Crystal record: HfV2Se4 (Imma)

This crystal was built from TiV2O4 (Fd-3m) by replacing Ti by Hf, then replacing O by Se.

Method
The geometry is from PBEsol (our DFT code, 420 eV cutoff) under symmetry constraints. Single-point runs followed with mBEEF (VASP) and r2SCAN (VASP).

Computing times, on virtual CPUs of a shared Intel Xeon server
Method | k-points | One run
PBEsol (our DFT code) | 6×6×6 | 3 min on 2 CPUs
mBEEF (VASP) | 6×6×6 | not given
r2SCAN (VASP) | 6×6×6 | not given
HSE06 (VASP) | 3×3×3 | not given
PBEsol+DMFT (w2dynamics) | 6×6×6 | not given
One run is the wall time to compute the 14-atom cell from scratch, at fixed geometry with those k-points, plus any analysis of its bands, orbitals and charges, which differs between methods. DMFT's k-points and times are for primitive cells, which can have fewer atoms, and one run covers its bands and all the iterations of its loop.

The relaxed crystal lies within 0.1 Å of the higher symmetry I41/amd. In a test of crystals so near a higher symmetry, about one in twenty had stopped over 1 meV per atom short of its minimum. mBEEF is a meta-GGA that was fitted to molecules, solids and adsorption together. mBEEF typically makes a semiconductor's gap 0.5 eV too narrow. The density of states is a broadened average over interpolated bands, and can be 20% or more from the value at the Fermi level itself. Bulk HfV2Se4 was computed with one antiparallel order, which can lower its symmetry. At its relaxed geometry under PBEsol, the parallel order ends about 180 meV per magnetic atom higher, and no other order was tried.

Structure
The crystal is orthorhombic (Imma). Its primitive cell in extended XYZ format, in Å:
14
Lattice="0 5.8348 5.8348 3.967 -0.0026 5.8375 3.967 5.8375 -0.0026" pbc="T T T"
Se 6.44 4.754 4.754
Se 3.478 3.998 3.998
Se 3.478 7.671 7.671
Se 6.44 6.916 6.916
Se 1.495 6.915 4.755
Se 4.455 7.675 3.995
Se 4.455 3.995 7.675
Se 1.495 4.755 6.915
Hf 5.937 8.752 8.752
Hf 3.98 5.835 5.835
V 0.992 1.459 1.459
V 0.992 4.376 4.376
V 2.975 4.377 1.457
V 2.975 1.457 4.377

Properties
Property | Method and value
Band gap (eV) | PBEsol gives 0.00, mBEEF gives 0.51, r2SCAN gives 0.37
Formation energy (eV/atom) | PBEsol gives −0.747
Volume per atom (Å³) | PBEsol gives 19.31
Density of states within 0.4 eV of E_F (states/eV per atom) | PBEsol gives 0.53

It has no band gap in PBEsol, and the states at the Fermi level are mainly V d and Hf d. r2SCAN in our DFT code has no result, as it relaxes the crystal to another structure. The hybrid HSE06 in our DFT code has no result, as it relaxes the crystal to another structure. Dynamical mean-field theory (PBEsol+DMFT in w2dynamics; U = 5.8 eV and J = 0.64 eV on V d; a static U of 3 eV on Se p) describes the paramagnet at 600 K. Such results depend on U and J, and a gap is typically 0.6 eV off. The paramagnet is an insulator, whose states are 75% V d just below the gap and 42% just above. It has a gap of about 0.8 eV and unscreened d moments of up to 2.9 μB.

Stability
At 0 K, PBEsol finds it unstable, with imaginary vibration at the zone centre (down to 53i cm⁻¹).